Relaxed structures: BaGa3Al

In BaGa3Al, every Ba atom was replaced by Ca, Sr or La. Each began in the structure of BaGa3Al, and the atoms and the lattice relaxed within its symmetry.

BaGa3Al (I4mm), relaxed in r2SCAN+rVV10+SOC (our DFT code):
{"group": "I4mm", "cell": {"a": 4.556, "c": 10.766}, "sites": [["Al", "2a", 0, 0, 0.375], ["Ba", "2a", 0, 0, 0.0004], ["Ga", "2a", 0, 0, 0.6181], ["Ga", "4b", 0, 0.5, 0.2479]]}

BaGa3Al (I4mm), relaxed in OFR2 (VASP):
{"group": "I4mm", "cell": {"a": 4.543, "c": 10.687}, "sites": [["Al", "2a", 0, 0, 0.3749], ["Ba", "2a", 0, 0, 0.0003], ["Ga", "2a", 0, 0, 0.6185], ["Ga", "4b", 0, 0.5, 0.2478]]}

BaGa3Al (I4mm), relaxed in WC (SIESTA):
{"group": "I4mm", "cell": {"a": 4.572, "c": 10.692}, "sites": [["Al", "2a", 0, 0, 0.3751], ["Ba", "2a", 0, 0, 0.9998], ["Ga", "2a", 0, 0, 0.6186], ["Ga", "4b", 0, 0.5, 0.2479]]}

CaGa3Al (I4mm), relaxed in r2SCAN+rVV10+SOC (our DFT code):
{"group": "I4mm", "cell": {"a": 4.324, "c": 10.674}, "sites": [["Al", "2a", 0, 0, 0.38], ["Ca", "2a", 0, 0, 0.0042], ["Ga", "2a", 0, 0, 0.6116], ["Ga", "4b", 0, 0.5, 0.2468]]}

CaGa3Al (I4mm), relaxed in OFR2 (VASP):
{"group": "I4mm", "cell": {"a": 4.309, "c": 10.644}, "sites": [["Al", "2a", 0, 0, 0.3803], ["Ca", "2a", 0, 0, 0.0041], ["Ga", "2a", 0, 0, 0.6118], ["Ga", "4b", 0, 0.5, 0.2466]]}

CaGa3Al (I4mm), relaxed in WC (SIESTA):
{"group": "I4mm", "cell": {"a": 4.339, "c": 10.719}, "sites": [["Al", "2a", 0, 0, 0.3803], ["Ca", "2a", 0, 0, 0.0042], ["Ga", "2a", 0, 0, 0.6113], ["Ga", "4b", 0, 0.5, 0.2468]]}

SrGa3Al (I4mm), relaxed in PBEsol (our DFT code):
{"group": "I4mm", "cell": {"a": 4.41, "c": 10.716}, "sites": [["Al", "2a", 0, 0, 0.3786], ["Ga", "2a", 0, 0, 0.6143], ["Ga", "4b", 0, 0.5, 0.2474], ["Sr", "2a", 0, 0, 0.0017]]}

SrGa3Al (I4mm), relaxed in r2SCAN+rVV10+SOC (our DFT code):
{"group": "I4mm", "cell": {"a": 4.424, "c": 10.733}, "sites": [["Al", "2a", 0, 0, 0.3781], ["Ga", "2a", 0, 0, 0.6142], ["Ga", "4b", 0, 0.5, 0.2475], ["Sr", "2a", 0, 0, 0.002]]}

SrGa3Al (I4mm), relaxed in OFR2 (VASP):
{"group": "I4mm", "cell": {"a": 4.408, "c": 10.696}, "sites": [["Al", "2a", 0, 0, 0.3783], ["Ga", "2a", 0, 0, 0.6147], ["Ga", "4b", 0, 0.5, 0.2473], ["Sr", "2a", 0, 0, 0.0018]]}

SrGa3Al (I4mm), relaxed in WC (SIESTA):
{"group": "I4mm", "cell": {"a": 4.438, "c": 10.73}, "sites": [["Al", "2a", 0, 0, 0.3785], ["Ga", "2a", 0, 0, 0.6143], ["Ga", "4b", 0, 0.5, 0.2475], ["Sr", "2a", 0, 0, 0.0016]]}

LaGa3Al (I4mm), relaxed in r2SCAN+rVV10+SOC (our DFT code):
{"group": "I4mm", "cell": {"a": 4.497, "c": 10.114}, "sites": [["Al", "2a", 0, 0, 0.3728], ["Ga", "2a", 0, 0, 0.6185], ["Ga", "4b", 0, 0.5, 0.2481], ["La", "2a", 0, 0, 0.0019]]}

LaGa3Al (I4mm), relaxed in OFR2 (VASP):
{"group": "I4mm", "cell": {"a": 4.485, "c": 10.045}, "sites": [["Al", "2a", 0, 0, 0.3729], ["Ga", "2a", 0, 0, 0.6191], ["Ga", "4b", 0, 0.5, 0.2478], ["La", "2a", 0, 0, 0.0018]]}

LaGa3Al (I4mm), relaxed in WC (SIESTA):
{"group": "I4mm", "cell": {"a": 4.505, "c": 10.083}, "sites": [["Al", "2a", 0, 0, 0.3732], ["Ga", "2a", 0, 0, 0.6189], ["Ga", "4b", 0, 0.5, 0.248], ["La", "2a", 0, 0, 0.0012]]}

CaGa3Al (I4mm), held on the lattice of BaGa3Al, relaxed in r2SCAN (our DFT code):
{"group": "I4mm", "cell": {"a": 4.584, "c": 10.795}, "sites": [["Al", "2a", 0, 0, 0.3762], ["Ca", "2a", 0, 0, 0.0062], ["Ga", "2a", 0, 0, 0.6129], ["Ga", "4b", 0, 0.5, 0.2471]]}

CaGa3Al (I4mm), held on the lattice of BaGa3Al, relaxed in PBEsol (our DFT code):
{"group": "I4mm", "cell": {"a": 4.544, "c": 10.664}, "sites": [["Al", "2a", 0, 0, 0.3767], ["Ca", "2a", 0, 0, 0.0042], ["Ga", "2a", 0, 0, 0.6142], ["Ga", "4b", 0, 0.5, 0.2471]]}

CaGa3Al (I4mm), held on the lattice of BaGa3Al, relaxed in r2SCAN+rVV10+SOC (our DFT code):
{"group": "I4mm", "cell": {"a": 4.556, "c": 10.766}, "sites": [["Al", "2a", 0, 0, 0.3769], ["Ca", "2a", 0, 0, 0.0054], ["Ga", "2a", 0, 0, 0.613], ["Ga", "4b", 0, 0.5, 0.247]]}

CaGa3Al (I4mm), held on the lattice of BaGa3Al, relaxed in OFR2 (VASP):
{"group": "I4mm", "cell": {"a": 4.543, "c": 10.689}, "sites": [["Al", "2a", 0, 0, 0.377], ["Ca", "2a", 0, 0, 0.0048], ["Ga", "2a", 0, 0, 0.6138], ["Ga", "4b", 0, 0.5, 0.2469]]}

CaGa3Al (I4mm), held on the lattice of BaGa3Al, relaxed in WC (SIESTA):
{"group": "I4mm", "cell": {"a": 4.572, "c": 10.692}, "sites": [["Al", "2a", 0, 0, 0.3764], ["Ca", "2a", 0, 0, 0.0044], ["Ga", "2a", 0, 0, 0.6143], ["Ga", "4b", 0, 0.5, 0.2471]]}
